Relaxed structures: Fe2VN3

In Fe2VN3, one V atom in 4 was replaced by Mn or Nb. All runs used one cell of 24 atoms, in which the atoms and the lattice relaxed.

Mn substituting for V in Fe2VN3 (P3m1), 1 in 4, spin-polarized, relaxed in PBEsol:
{"group": "P3m1", "cell": {"a": 5.966, "c": 7.37}, "sites": [["Fe", "1b", "1/3", "2/3", 0.3422], ["Fe", "1c", "2/3", "1/3", 0.6522], ["Fe", "3d", 0.159, 0.318, 0.6606], ["Fe", "3d", 0.329, 0.1645, 0.3475], ["Mn", "1a", 0, 0, 0.0075], ["N", "1a", 0, 0, 0.7613], ["N", "1b", "1/3", "2/3", 0.092], ["N", "1c", "2/3", "1/3", 0.4068], ["N", "3d", 0.0016, 0.5008, 0.7392], ["N", "3d", 0.1684, 0.3369, 0.4162], ["N", "3d", 0.3386, 0.1693, 0.0939], ["V", "3d", 0.5005, 0.0009, 0.9886]]}

Nb substituting for V in Fe2VN3 (P3m1), 1 in 4, relaxed in PBEsol (doubtful):
{"group": "P3m1", "cell": {"a": 5.997, "c": 7.49}, "sites": [["Fe", "1b", "1/3", "2/3", 0.3498], ["Fe", "1c", "2/3", "1/3", 0.6659], ["Fe", "3d", 0.1752, 0.3505, 0.6529], ["Fe", "3d", 0.3399, 0.17, 0.3492], ["N", "1a", 0, 0, 0.7098], ["N", "1b", "1/3", "2/3", 0.0976], ["N", "1c", "2/3", "1/3", 0.4243], ["N", "3d", 0.0023, 0.5011, 0.7487], ["N", "3d", 0.1652, 0.3305, 0.4111], ["N", "3d", 0.3413, 0.1706, 0.1025], ["Nb", "1a", 0, 0, 0.9668], ["V", "3d", 0.0008, 0.5004, 0.9975]]}
